Tetragonal FeGe2 from first principles

FeGe2 was built from FeGe2 (I4/mcm) by relaxing it anew from a structure of space group P42/mnm.

The geometry is from r2SCAN (our DFT code, 500 eV cutoff) under symmetry constraints. Single-point runs followed with the hybrid HSE06 (our DFT code) and PBEsol+SOC (VASP). Values from PBEsol (our DFT code) follow a separate relaxation.

Computing times, on virtual CPUs of a shared AMD EPYC server
Method | k-points | One run
r2SCAN (our DFT code) | 5×5×9 | 25 s on 1 CPU
r2SCAN (VASP) | 5×5×9 | not given
PBEsol (our DFT code) | 5×5×9 | 14 s on 1 CPU
PBEsol+SOC (VASP) | 5×5×9 | not given
rSCAN (VASP) | 5×5×9 | not given
SCAN+rVV10 (VASP) | 5×5×9 | not given
HISS (our DFT code) | 5×5×9 | 48 s on 2 CPUs
HSE06 (our DFT code) | 5×5×9 | 51 s on 2 CPUs
PBEsol+DMFT (w2dynamics) | 16×8×8 | not given
One run is the wall time to compute the 6-atom cell from scratch, at fixed geometry with those k-points, plus any analysis of its bands, orbitals and charges, which differs between methods. DMFT's k-points and times are for primitive cells, which can have fewer atoms, and one run covers its bands and all the iterations of its loop.

The properties listed below are for a state with no moment on Fe.

The crystal is tetragonal, P42/mnm (No. 136), with a = 5.797 Å, c = 2.928 Å. Its sites are Fe 2a (0, 0, 0); Ge 4f (0.281, 0.281, 0). Fe has 6 Ge at 2.30 to 2.32 Å.

Property | Method and value
Band gap (eV) | r2SCAN gives 0.27, HSE06 gives 0.64, PBEsol gives 0.00, PBEsol+SOC gives 0.00
Formation energy (eV/atom) | r2SCAN gives 0.172, PBEsol gives −0.106
Volume per atom (Å³) | r2SCAN gives 16.40, PBEsol gives 16.20
Bulk modulus (GPa) | PBEsol gives 131
Harmonic-mean hole mass (m_e) | HSE06 gives 0.20
Shear modulus (GPa) | PBEsol gives 64
Highest TO phonon at Γ (cm⁻¹) | PBEsol gives 358

The machine-learned potential SevenNet-l3i5 disagrees on the shear modulus, giving 25 GPa. Dynamical mean-field theory (PBEsol+DMFT in w2dynamics; U = 6.6 eV and J = 0.82 eV on Fe d) describes the paramagnet at 600 K. Such results depend on U and J. The paramagnet is a Fermi liquid. It has a mass enhancement of 1.3 and no large unscreened d moment.

A sample of this composition has been made, with a cell that fits I4/mcm (quoted by Forsyth et al., 1964).

At 0 K, PBEsol finds no imaginary vibration at the zone centre. In r2SCAN another structure, of space group I4/mcm, lies 53 meV/atom lower.